Relaxed structures: La2ScAlO6

In La2ScAlO6, one Al atom in 4 was replaced by Ge, Hg or Pb. All runs used one cell of 40 atoms, in which the atoms and the lattice relaxed.

La2ScAlO6 (P21/c), relaxed in r2SCAN:
{"group": "P2_1/c", "cell": {"a": 5.555, "b": 5.549, "c": 9.593, "beta": 125.12}, "sites": [["Al", "2d", 0.5, 0, 0.5], ["La", "4e", 0.2571, 0.5228, 0.2509], ["O", "4e", 0.1869, 0.5118, 0.7605], ["O", "4e", 0.2741, 0.2134, 0.5391], ["O", "4e", 0.3274, 0.732, 0.5394], ["Sc", "2a", 0, 0, 0]]}

Ge substituting for Al in La2ScAlO6 (P21/c), 1 in 4, relaxed in r2SCAN:
{"group": "P-1", "cell": {"a": 7.894, "b": 7.898, "c": 9.65, "alpha": 113.9, "beta": 114.04, "gamma": 90.09}, "sites": [["Al", "1d", 0.5, 0, 0], ["Al", "2i", 0.2502, 0.2494, 0.4995], ["Ge", "1c", 0, 0.5, 0], ["La", "2i", 0.1377, 0.6092, 0.7455], ["La", "2i", 0.1428, 0.1108, 0.7478], ["La", "2i", 0.3614, 0.3833, 0.2516], ["La", "2i", 0.37, 0.8971, 0.252], ["O", "2i", 0.0148, 0.7214, 0.9542], ["O", "2i", 0.0297, 0.2452, 0.5382], ["O", "2i", 0.1009, 0.0838, 0.2609], ["O", "2i", 0.1762, 0.6571, 0.245], ["O", "2i", 0.2027, 0.4703, 0.46], ["O", "2i", 0.2206, 0.4377, 0.952], ["O", "2i", 0.279, 0.0566, 0.0371], ["O", "2i", 0.2971, 0.0311, 0.5415], ["O", "2i", 0.3407, 0.8523, 0.7606], ["O", "2i", 0.4025, 0.4143, 0.7386], ["O", "2i", 0.4676, 0.2556, 0.4579], ["O", "2i", 0.4824, 0.7794, 0.0361], ["Sc", "1a", 0, 0, 0], ["Sc", "1e", 0.5, 0.5, 0], ["Sc", "2i", 0.2498, 0.7494, 0.4988]]}

Ge substituting for Al in La2ScAlO6 (P21/c), 1 in 4, relaxed in PBEsol:
{"group": "P-1", "cell": {"a": 7.864, "b": 7.866, "c": 9.602, "alpha": 113.85, "beta": 114.01, "gamma": 90.22}, "sites": [["Al", "1d", 0.5, 0, 0], ["Al", "2i", 0.2501, 0.2492, 0.4994], ["Ge", "1c", 0, 0.5, 0], ["La", "2i", 0.1395, 0.6063, 0.7454], ["La", "2i", 0.1454, 0.1091, 0.7476], ["La", "2i", 0.3587, 0.3851, 0.2514], ["La", "2i", 0.3683, 0.8997, 0.2518], ["O", "2i", 0.0163, 0.7221, 0.9517], ["O", "2i", 0.0297, 0.2427, 0.5395], ["O", "2i", 0.1002, 0.0805, 0.2603], ["O", "2i", 0.1815, 0.6584, 0.2471], ["O", "2i", 0.1988, 0.4701, 0.4584], ["O", "2i", 0.2212, 0.4342, 0.9493], ["O", "2i", 0.2791, 0.0595, 0.0386], ["O", "2i", 0.3009, 0.0312, 0.5433], ["O", "2i", 0.3385, 0.8515, 0.7601], ["O", "2i", 0.4028, 0.4168, 0.739], ["O", "2i", 0.4669, 0.2576, 0.4559], ["O", "2i", 0.4812, 0.7796, 0.0376], ["Sc", "1a", 0, 0, 0], ["Sc", "1e", 0.5, 0.5, 0], ["Sc", "2i", 0.2502, 0.7495, 0.4991]]}

Hg substituting for Al in La2ScAlO6 (P21/c), 1 in 4, spin-polarized, relaxed in r2SCAN:
{"group": "P-1", "cell": {"a": 7.92, "b": 7.96, "c": 9.761, "alpha": 113.6, "beta": 113.49, "gamma": 90.42}, "sites": [["Al", "1c", 0, 0.5, 0], ["Al", "2i", 0.2472, 0.2495, 0.4978], ["Hg", "1d", 0.5, 0, 0], ["La", "2i", 0.098, 0.6284, 0.7481], ["La", "2i", 0.1035, 0.1464, 0.7435], ["La", "2i", 0.3855, 0.3591, 0.2523], ["La", "2i", 0.3981, 0.8585, 0.2609], ["O", "2i", 0.0344, 0.3021, 0.5462], ["O", "2i", 0.059, 0.2777, 0.036], ["O", "2i", 0.0752, 0.0997, 0.2592], ["O", "2i", 0.1462, 0.6571, 0.2371], ["O", "2i", 0.2214, 0.5208, 0.9645], ["O", "2i", 0.239, 0.0266, 0.5351], ["O", "2i", 0.2545, 0.4584, 0.4469], ["O", "2i", 0.2754, 0.9886, 0.0637], ["O", "2i", 0.3295, 0.7835, 0.728], ["O", "2i", 0.4154, 0.4016, 0.7382], ["O", "2i", 0.4268, 0.2259, 0.9378], ["O", "2i", 0.4704, 0.1983, 0.4627], ["Sc", "1a", 0, 0, 0], ["Sc", "1e", 0.5, 0.5, 0], ["Sc", "2i", 0.2487, 0.7445, 0.4971]]}

Hg substituting for Al in La2ScAlO6 (P21/c), 1 in 4, spin-polarized, relaxed in PBEsol:
{"group": "P-1", "cell": {"a": 7.887, "b": 7.929, "c": 9.699, "alpha": 113.62, "beta": 113.52, "gamma": 90.56}, "sites": [["Al", "1c", 0, 0.5, 0], ["Al", "2i", 0.2471, 0.2494, 0.4978], ["Hg", "1d", 0.5, 0, 0], ["La", "2i", 0.0957, 0.6295, 0.7482], ["La", "2i", 0.1025, 0.149, 0.7439], ["La", "2i", 0.3863, 0.3575, 0.252], ["La", "2i", 0.4002, 0.8571, 0.2605], ["O", "2i", 0.0338, 0.3047, 0.5473], ["O", "2i", 0.0603, 0.2777, 0.0368], ["O", "2i", 0.0726, 0.0997, 0.259], ["O", "2i", 0.1476, 0.6587, 0.2381], ["O", "2i", 0.2209, 0.5207, 0.9628], ["O", "2i", 0.2375, 0.0267, 0.5367], ["O", "2i", 0.2561, 0.4589, 0.4463], ["O", "2i", 0.2753, 0.9888, 0.0654], ["O", "2i", 0.3306, 0.7808, 0.7292], ["O", "2i", 0.4177, 0.4016, 0.7383], ["O", "2i", 0.4254, 0.2261, 0.9359], ["O", "2i", 0.4701, 0.1952, 0.4608], ["Sc", "1a", 0, 0, 0], ["Sc", "1e", 0.5, 0.5, 0], ["Sc", "2i", 0.2494, 0.7452, 0.4976]]}

Pb substituting for Al in La2ScAlO6 (P21/c), 1 in 4, spin-polarized, relaxed in r2SCAN:
{"group": "P-1", "cell": {"a": 7.992, "b": 8.017, "c": 9.779, "alpha": 113.96, "beta": 113.84, "gamma": 90.53}, "sites": [["Al", "1c", 0, 0.5, 0], ["Al", "2i", 0.2518, 0.2473, 0.4981], ["La", "2i", 0.1283, 0.1071, 0.7448], ["La", "2i", 0.1373, 0.5931, 0.7393], ["La", "2i", 0.3458, 0.878, 0.2516], ["La", "2i", 0.3571, 0.4046, 0.2575], ["O", "2i", 0.0089, 0.74, 0.5385], ["O", "2i", 0.0291, 0.2436, 0.9652], ["O", "2i", 0.093, 0.5833, 0.2384], ["O", "2i", 0.1915, 0.156, 0.2609], ["O", "2i", 0.1953, 0.9877, 0.4493], ["O", "2i", 0.2006, 0.9141, 0.93], ["O", "2i", 0.2544, 0.5609, 0.0329], ["O", "2i", 0.293, 0.5076, 0.5344], ["O", "2i", 0.3197, 0.3313, 0.7365], ["O", "2i", 0.4022, 0.9471, 0.7334], ["O", "2i", 0.4861, 0.7538, 0.4529], ["O", "2i", 0.4885, 0.299, 0.0702], ["Pb", "1d", 0.5, 0, 0], ["Sc", "1a", 0, 0, 0], ["Sc", "1e", 0.5, 0.5, 0], ["Sc", "2i", 0.2489, 0.7523, 0.4994]]}

Pb substituting for Al in La2ScAlO6 (P21/c), 1 in 4, spin-polarized, relaxed in PBEsol (doubtful):
{"group": "P-1", "cell": {"a": 7.956, "b": 7.978, "c": 9.727, "alpha": 113.95, "beta": 113.75, "gamma": 90.7}, "sites": [["Al", "1c", 0, 0.5, 0], ["Al", "2i", 0.2521, 0.2476, 0.4981], ["La", "2i", 0.129, 0.1054, 0.745], ["La", "2i", 0.1392, 0.5916, 0.7392], ["La", "2i", 0.3435, 0.8786, 0.2515], ["La", "2i", 0.3559, 0.4069, 0.2573], ["O", "2i", 0.0101, 0.7375, 0.5399], ["O", "2i", 0.0282, 0.2424, 0.964], ["O", "2i", 0.0926, 0.5827, 0.2394], ["O", "2i", 0.1924, 0.9868, 0.448], ["O", "2i", 0.1939, 0.1563, 0.2603], ["O", "2i", 0.1986, 0.9139, 0.9268], ["O", "2i", 0.2558, 0.5616, 0.0343], ["O", "2i", 0.2971, 0.5092, 0.536], ["O", "2i", 0.3177, 0.3319, 0.7368], ["O", "2i", 0.4019, 0.9519, 0.7332], ["O", "2i", 0.4846, 0.7556, 0.4517], ["O", "2i", 0.4899, 0.3, 0.0717], ["Pb", "1d", 0.5, 0, 0], ["Sc", "1a", 0, 0, 0], ["Sc", "1e", 0.5, 0.5, 0], ["Sc", "2i", 0.2491, 0.7526, 0.5001]]}
